Relaxed structures: GaAl4PAs4

In GaAl4PAs4, every P atom was replaced by N or Sb. Each began in the structure of GaAl4PAs4, and the atoms and the lattice relaxed within its symmetry.

GaAl4PAs4 (Imm2), relaxed in PBEsol (VASP):
{"group": "Imm2", "cell": {"a": 3.984, "b": 19.927, "c": 5.632}, "sites": [["Al", "4d", 0, 0.2, 0.9972], ["Al", "4d", 0, 0.4037, 0.9963], ["As", "4d", 0, 0.0983, 0.7503], ["As", "4d", 0, 0.3015, 0.7505], ["Ga", "2a", 0, 0, 0.0126], ["P", "2b", 0, 0.5, 0.7487]]}

GaAl4NAs4 (Imm2), relaxed in PBEsol (VASP):
{"group": "Imm2", "cell": {"a": 3.861, "b": 19.449, "c": 5.322}, "sites": [["Al", "4d", 0, 0.201, 0.9815], ["Al", "4d", 0, 0.4209, 0.9734], ["As", "4d", 0, 0.0923, 0.7515], ["As", "4d", 0, 0.3092, 0.7519], ["Ga", "2a", 0, 0, 0.0664], ["N", "2b", 0, 0.5, 0.7668]]}

GaAl4SbAs4 (Imm2), relaxed in r2SCAN (VASP):
{"group": "Imm2", "cell": {"a": 4.081, "b": 20.421, "c": 5.767}, "sites": [["Al", "4d", 0, 0.1998, 0.9934], ["Al", "4d", 0, 0.3928, 0.9922], ["As", "4d", 0, 0.1033, 0.2509], ["As", "4d", 0, 0.2968, 0.2495], ["Ga", "2a", 0, 0, 0.0278], ["Sb", "2b", 0, 0.5, 0.2503]]}

GaAl4SbAs4 (Imm2), relaxed in PBEsol (VASP):
{"group": "Imm2", "cell": {"a": 4.082, "b": 20.409, "c": 5.765}, "sites": [["Al", "4d", 0, 0.1996, 0.0068], ["Al", "4d", 0, 0.3928, 0.0076], ["As", "4d", 0, 0.103, 0.7493], ["As", "4d", 0, 0.2966, 0.7504], ["Ga", "2a", 0, 0, 0.9724], ["Sb", "2b", 0, 0.5, 0.7493]]}
